Cd2ZnO3 (Imm2)

This crystal was built from Cd2ZnS3 (Imm2; itself made from CdS by substitution) by replacing S by O.

We optimised the atoms and lattice with plane-wave r2SCAN in our DFT code, keeping the symmetry. We then ran revPBE+D3(BJ) (VASP) on the result. For comparison we relaxed it with PBE (our DFT code) and the machine-learned potential SevenNet-0+D3(BJ).

Computing times, on virtual CPUs of a shared Intel Xeon (Granite Rapids) server
Method | k-points | One run
r2SCAN (our DFT code) | 8×8×8 | 2.4 min on 1 CPU
r2SCAN (VASP) | 8×8×8 | not given
PBE (our DFT code) | 8×8×8 | 98 s on 1 CPU
revPBE+D3(BJ) (VASP) | 8×8×8 | not given
r2SCAN+rVV10 (our DFT code) | 8×8×8 | 72 s on 1 CPU
SevenNet-0+D3(BJ) | n/a | under 1 s on 1 CPU
One run is the wall time to compute the 6-atom cell from scratch, at fixed geometry with those k-points, plus any analysis of its bands, orbitals and charges, which differs between methods.

data_Cd2ZnO3
_symmetry_space_group_name_H-M 'Imm2'
_symmetry_Int_Tables_number 44
_cell_length_a 3.421
_cell_length_b 10.415
_cell_length_c 4.923
_cell_angle_alpha 90
_cell_angle_beta 90
_cell_angle_gamma 90
loop_
_atom_site_label
_atom_site_fract_x
_atom_site_fract_y
_atom_site_fract_z
O1 0 0.3452 0.2268
O2 0 0 0.2885
Zn1 0.5 0 0.4997
Cd1 0 0.1632 0.0041

Zn has 4 O at 1.96 to 2.00 Å; Cd has 4 O at 2.19 to 2.20 Å.

Property | r2SCAN | PBE | SevenNet-0+D3(BJ) | revPBE+D3(BJ)
Band gap (eV) | 0.23 | 0.00 | n/a | 0.00
Formation energy (eV/atom) | −1.304 | −1.121 | −1.175 | n/a
Volume per atom (Å³) | 14.62 | 15.20 | 15.02 | n/a
Bulk modulus (GPa) | n/a | n/a | 111 | n/a

The r2SCAN gap is so narrow that the bands may be crossed or inverted.

At 0 K, SevenNet-0+D3(BJ) finds no imaginary vibration in a supercell of 24 atoms.